Relaxed structures: KTlInF7

The In and Tl atoms of KTlInF7 were arranged in different patterns on the sites that they share. All patterns used one cell of 20 atoms with 4 of these sites, and the atoms and the lattice relaxed.

KTlInF7 (Amm2), relaxed in PBEsol (GPAW):
{"group": "Amm2", "cell": {"a": 4.219, "b": 6.768, "c": 10.999}, "sites": [["F", "2a", 0, 0, 0.2921], ["F", "2a", 0, 0, 0.7279], ["F", "2b", 0.5, 0, 0.4952], ["F", "4e", 0.5, 0.1831, 0.1403], ["F", "4e", 0.5, 0.1957, 0.8584], ["In", "2b", 0.5, 0, 0.3031], ["K", "2a", 0, 0, 0.9922], ["Tl", "2b", 0.5, 0, 0.692]]}

KTlInF7 (Immm), Imm2 order with 100% unlike pairs, relaxed in PBEsol (GPAW):
{"group": "Immm", "cell": {"a": 6.763, "b": 8.482, "c": 10.974}, "sites": [["F", "2b", 0, 0.5, 0.5], ["F", "2c", 0, 0, 0.5], ["F", "8l", 0, 0.2574, 0.2878], ["F", "8m", 0.1845, 0.5, 0.1437], ["F", "8m", 0.1931, 0, 0.1379], ["In", "4j", 0, 0.5, 0.3078], ["K", "4g", 0, 0.2526, 0], ["Tl", "4i", 0, 0, 0.3031]]}

KTlInF7 (Immm), Imm2 order with 100% unlike pairs, relaxed in r2SCAN (VASP):
{"group": "Immm", "cell": {"a": 6.793, "b": 8.488, "c": 10.967}, "sites": [["F", "2b", 0, 0.5, 0.5], ["F", "2c", 0, 0, 0.5], ["F", "8l", 0, 0.2573, 0.2877], ["F", "8m", 0.1846, 0.5, 0.1438], ["F", "8m", 0.1934, 0, 0.1378], ["In", "4j", 0, 0.5, 0.3078], ["K", "4g", 0, 0.2527, 0], ["Tl", "4i", 0, 0, 0.3029]]}

KTlInF7 (Imma), Imm2 order with 0% unlike pairs, unstable to distortion according to a learned potential, relaxed in PBEsol (GPAW):
{"group": "Imma", "cell": {"a": 6.76, "b": 8.47, "c": 10.985}, "sites": [["F", "4e", 0, 0.25, 0.9932], ["F", "8h", 0, 0.0056, 0.786], ["F", "8i", 0.1868, 0.25, 0.3617], ["F", "8i", 0.1904, 0.25, 0.6432], ["In", "4e", 0, 0.25, 0.8019], ["K", "4b", 0, 0, 0.5], ["Tl", "4e", 0, 0.25, 0.191]]}

KTlInF7 (Imma), Imm2 order with 0% unlike pairs, unstable to distortion according to a learned potential, relaxed in r2SCAN (VASP):
{"group": "Imma", "cell": {"a": 6.789, "b": 8.476, "c": 10.973}, "sites": [["F", "4e", 0, 0.25, 0.4932], ["F", "8h", 0, 0.0056, 0.286], ["F", "8i", 0.1869, 0.25, 0.8618], ["F", "8i", 0.1907, 0.25, 0.1432], ["In", "4e", 0, 0.25, 0.3018], ["K", "4a", 0, 0, 0], ["Tl", "4e", 0, 0.25, 0.6912]]}
